Relaxed structures: ZrPdSi

In ZrPdSi, one Si atom in 8 was replaced by Li or Ni. All runs used one cell of 24 atoms, in which the atoms and the lattice relaxed.

ZrPdSi (Pnma), relaxed in optPBE-vdW (VASP):
{"group": "Pnma", "cell": {"a": 6.677, "b": 3.926, "c": 7.681}, "sites": [["Pd", "4c", 0.1436, 0.25, 0.5618], ["Si", "4c", 0.241, 0.75, 0.377], ["Zr", "4c", 0.0272, 0.25, 0.1808]]}

Li substituting for Si in ZrPdSi (Pnma), 1 in 8, relaxed in r2SCAN (our DFT code):
24
Lattice="-6.6373 3.8987 -0.0199 6.6373 3.8987 0.0199 -0.0232 -3.8987 -7.6231" pbc="T T T"
Pd -2.436 0.975 -7.133
Pd 4.239 0.975 -7.148
Si -4.902 0.975 -6.696
Si 1.667 0.975 -6.685
Zr -0.185 -1.021 -6.246
Zr -0.185 2.97 -6.246
Zr 3.116 2.861 -5.226
Zr -3.521 2.987 -5.246
Li -1.451 0.975 -4.77
Si 5.053 0.975 -4.696
Pd 0.98 0.975 -4.275
Pd 0.986 4.873 -4.274
Pd -0.973 -0.971 -3.337
Pd -0.973 2.92 -3.337
Si -5.072 2.919 -2.908
Si 1.566 2.929 -2.888
Zr -3.143 0.975 -2.406
Zr 3.482 0.975 -2.41
Zr 0.153 0.975 -1.387
Zr 0.143 4.873 -1.365
Si -1.753 2.938 -0.916
Si 4.884 2.91 -0.896
Pd -4.294 2.917 -0.504
Pd 2.343 2.931 -0.484

Li substituting for Si in ZrPdSi (Pnma), 1 in 8, relaxed in PBEsol (our DFT code):
24
Lattice="-6.5839 3.8687 -0.0192 6.5839 3.8687 0.0192 -0.0223 -3.8687 -7.5752" pbc="T T T"
Pd -2.411 0.967 -7.102
Pd 4.209 0.967 -7.105
Si -4.863 0.967 -6.65
Si 1.667 0.967 -6.635
Zr -0.188 -1.004 -6.21
Zr -0.188 2.939 -6.21
Zr 3.094 2.848 -5.181
Zr -3.49 2.955 -5.2
Li -1.455 0.967 -4.75
Si 5.017 0.967 -4.674
Pd 0.965 0.967 -4.247
Pd 0.973 4.836 -4.245
Pd -0.962 -0.962 -3.315
Pd -0.962 2.896 -3.315
Si -5.032 2.898 -2.883
Si 1.552 2.905 -2.863
Zr -3.113 0.967 -2.41
Zr 3.455 0.967 -2.405
Zr 0.158 0.967 -1.372
Zr 0.147 4.836 -1.351
Si -1.743 2.913 -0.917
Si 4.841 2.89 -0.897
Pd -4.261 2.894 -0.494
Pd 2.323 2.909 -0.475

Li substituting for Si in ZrPdSi (Pnma), 1 in 8, relaxed in optPBE-vdW (VASP):
24
Lattice="-6.6802 3.9216 -0.0144 6.6802 3.9216 0.0144 -0.0168 -3.9216 -7.6933" pbc="T T T"
Pd -2.43 0.98 -7.175
Pd 4.283 0.98 -7.216
Si -4.943 0.98 -6.753
Si 1.677 0.98 -6.742
Zr -0.189 -1.025 -6.307
Zr -0.189 2.986 -6.307
Zr 3.133 2.886 -5.27
Zr -3.547 2.996 -5.285
Li -1.474 0.98 -4.813
Si 5.074 0.98 -4.752
Pd 0.984 0.98 -4.319
Pd 0.999 4.902 -4.315
Pd -0.986 -0.969 -3.373
Pd -0.986 2.93 -3.373
Si -5.088 2.937 -2.924
Si 1.592 2.945 -2.91
Zr -3.154 0.98 -2.428
Zr 3.515 0.98 -2.436
Zr 0.164 0.98 -1.403
Zr 0.154 4.902 -1.378
Si 4.93 2.926 -0.917
Si -1.75 2.957 -0.931
Pd -4.325 2.936 -0.504
Pd 2.355 2.946 -0.49

Li substituting for Si in ZrPdSi (Pnma), 1 in 8, relaxed in r2SCAN+rVV10 (our DFT code):
24
Lattice="-6.6221 3.8848 -0.0197 6.6221 3.8848 0.0197 -0.0229 -3.8848 -7.6057" pbc="T T T"
Pd -2.428 0.971 -7.115
Pd 4.229 0.971 -7.131
Si -4.893 0.971 -6.68
Si 1.669 0.971 -6.668
Zr -0.186 -1.012 -6.233
Zr -0.186 2.954 -6.233
Zr 3.111 2.857 -5.209
Zr -3.512 2.971 -5.229
Li -1.448 0.971 -4.76
Si 5.042 0.971 -4.689
Pd 0.975 0.971 -4.266
Pd 0.98 4.856 -4.264
Pd -0.971 -0.966 -3.33
Pd -0.971 2.908 -3.33
Si -5.061 2.909 -2.899
Si 1.561 2.919 -2.88
Zr -3.134 0.971 -2.408
Zr 3.475 0.971 -2.408
Zr 0.154 0.971 -1.381
Zr 0.145 4.856 -1.36
Si -1.751 2.927 -0.916
Si 4.871 2.9 -0.896
Pd -4.284 2.907 -0.501
Pd 2.338 2.92 -0.482

Li substituting for Si in ZrPdSi (Pnma), 1 in 8, relaxed in HSE06 (VASP):
24
Lattice="-6.631 3.8927 -0.0232 6.631 3.8927 0.0232 -0.027 -3.8927 -7.5995" pbc="T T T"
Pd -2.442 0.973 -7.106
Pd 4.226 0.973 -7.125
Si -4.905 0.973 -6.673
Si 1.639 0.973 -6.66
Zr -0.191 -1.033 -6.226
Zr -0.191 2.979 -6.226
Zr 3.099 2.846 -5.215
Zr -3.532 2.993 -5.238
Li -1.431 0.973 -4.764
Si 5.029 0.973 -4.68
Pd 0.977 0.973 -4.255
Pd 0.991 4.866 -4.253
Pd -0.976 -0.974 -3.336
Pd -0.976 2.92 -3.336
Si -5.057 2.915 -2.901
Si 1.574 2.924 -2.878
Zr -3.137 0.973 -2.394
Zr 3.481 0.973 -2.394
Zr 0.154 0.973 -1.381
Zr 0.142 4.866 -1.361
Si -1.738 2.933 -0.918
Si 4.893 2.906 -0.894
Pd -4.292 2.909 -0.501
Pd 2.339 2.93 -0.478

Ni substituting for Si in ZrPdSi (Pnma), 1 in 8, relaxed in r2SCAN (our DFT code):
24
Lattice="-6.617 3.8764 -0.0475 6.617 3.8764 0.0475 -0.0551 -3.8764 -7.653" pbc="T T T"
Pd -2.466 0.969 -7.258
Pd 4.205 0.969 -7.132
Si -4.957 0.969 -6.764
Si 1.691 0.969 -6.681
Zr -0.265 -0.91 -6.24
Zr -0.265 2.848 -6.24
Zr -3.488 2.889 -5.256
Zr 3.129 2.925 -5.209
Ni -1.647 0.969 -4.806
Si 5.034 0.969 -4.697
Pd 0.948 0.969 -4.28
Pd 0.956 4.845 -4.318
Pd -0.969 -0.983 -3.319
Pd -0.969 2.921 -3.319
Si -5.051 2.893 -2.929
Si 1.566 2.921 -2.882
Zr -3.074 0.969 -2.55
Zr 3.465 0.969 -2.422
Zr 0.166 0.969 -1.368
Zr 0.175 4.846 -1.359
Si -1.754 2.907 -0.93
Si 4.863 2.908 -0.882
Pd -4.286 2.891 -0.519
Pd 2.331 2.924 -0.472

Ni substituting for Si in ZrPdSi (Pnma), 1 in 8, relaxed in PBEsol (our DFT code):
24
Lattice="-6.5619 3.8522 -0.0465 6.5619 3.8522 0.0465 -0.0538 -3.8522 -7.6013" pbc="T T T"
Pd -2.444 0.963 -7.205
Pd 4.171 0.963 -7.091
Si -4.916 0.963 -6.712
Si 1.684 0.963 -6.635
Zr -0.263 -0.9 -6.202
Zr -0.263 2.826 -6.202
Zr -3.458 2.876 -5.214
Zr 3.104 2.902 -5.168
Ni -1.634 0.963 -4.778
Si 4.999 0.963 -4.672
Pd 0.935 0.963 -4.25
Pd 0.95 4.815 -4.284
Pd -0.961 -0.974 -3.301
Pd -0.961 2.901 -3.301
Si -5.011 2.877 -2.904
Si 1.55 2.902 -2.858
Zr -3.047 0.963 -2.538
Zr 3.435 0.963 -2.411
Zr 0.166 0.963 -1.356
Zr 0.175 4.815 -1.349
Si -1.741 2.89 -0.929
Si 4.821 2.889 -0.883
Pd -4.249 2.874 -0.51
Pd 2.313 2.904 -0.464

Ni substituting for Si in ZrPdSi (Pnma), 1 in 8, relaxed in optPBE-vdW (VASP):
24
Lattice="-6.6614 3.9011 -0.0482 6.6614 3.9011 0.0482 -0.0558 -3.9011 -7.7256" pbc="T T T"
Pd -2.478 0.975 -7.322
Pd 4.239 0.975 -7.198
Si -5.006 0.975 -6.826
Si 1.689 0.975 -6.743
Zr -0.274 -0.919 -6.302
Zr -0.274 2.87 -6.302
Zr -3.522 2.909 -5.305
Zr 3.139 2.942 -5.257
Ni -1.676 0.975 -4.856
Si 5.052 0.975 -4.747
Pd 0.969 4.876 -4.361
Pd 0.956 0.975 -4.325
Pd -0.98 -0.988 -3.349
Pd -0.98 2.938 -3.349
Si -5.07 2.912 -2.953
Si 1.592 2.94 -2.905
Zr -3.088 0.975 -2.568
Zr 3.496 0.975 -2.444
Zr 0.175 0.975 -1.384
Zr 0.184 4.876 -1.373
Si -1.749 2.926 -0.941
Si 4.912 2.926 -0.893
Pd -4.319 2.91 -0.526
Pd 2.343 2.942 -0.478

Ni substituting for Si in ZrPdSi (Pnma), 1 in 8, relaxed in r2SCAN+rVV10 (our DFT code):
24
Lattice="-6.5976 3.8659 -0.0469 6.5976 3.8659 0.0469 -0.0544 -3.8659 -7.633" pbc="T T T"
Pd -2.458 0.966 -7.237
Pd 4.193 0.966 -7.114
Si -4.943 0.966 -6.745
Si 1.688 0.966 -6.664
Zr -0.264 -0.907 -6.225
Zr -0.264 2.84 -6.225
Zr -3.477 2.881 -5.241
Zr 3.12 2.917 -5.194
Ni -1.641 0.966 -4.793
Si 5.02 0.966 -4.686
Pd 0.944 0.966 -4.27
Pd 0.953 4.832 -4.307
Pd -0.966 -0.979 -3.312
Pd -0.966 2.912 -3.312
Si -5.037 2.885 -2.921
Si 1.561 2.913 -2.874
Zr -3.064 0.966 -2.544
Zr 3.455 0.966 -2.417
Zr 0.166 0.966 -1.365
Zr 0.174 4.832 -1.356
Si -1.749 2.899 -0.928
Si 4.849 2.9 -0.881
Pd -4.273 2.883 -0.517
Pd 2.325 2.916 -0.47

Ni substituting for Si in ZrPdSi (Pnma), 1 in 8, relaxed in HSE06 (VASP):
24
Lattice="-6.6188 3.8578 -0.0518 6.6188 3.8578 0.0518 -0.0602 -3.8578 -7.64" pbc="T T T"
Pd -2.475 0.964 -7.257
Pd 4.197 0.964 -7.115
Si -4.968 0.964 -6.762
Si 1.675 0.964 -6.674
Zr -0.268 -0.91 -6.225
Zr -0.268 2.839 -6.225
Zr -3.499 2.874 -5.254
Zr 3.12 2.913 -5.203
Ni -1.668 0.964 -4.8
Si 5.021 0.964 -4.679
Pd 0.952 0.964 -4.281
Pd 0.951 4.822 -4.317
Pd -0.966 -0.971 -3.309
Pd -0.966 2.9 -3.309
Si -5.04 2.877 -2.922
Si 1.579 2.909 -2.87
Zr -3.071 0.964 -2.544
Zr 3.465 0.964 -2.412
Zr 0.168 0.964 -1.375
Zr 0.172 4.822 -1.365
Si -1.748 2.892 -0.924
Si 4.871 2.894 -0.873
Pd -4.287 2.872 -0.519
Pd 2.332 2.914 -0.467
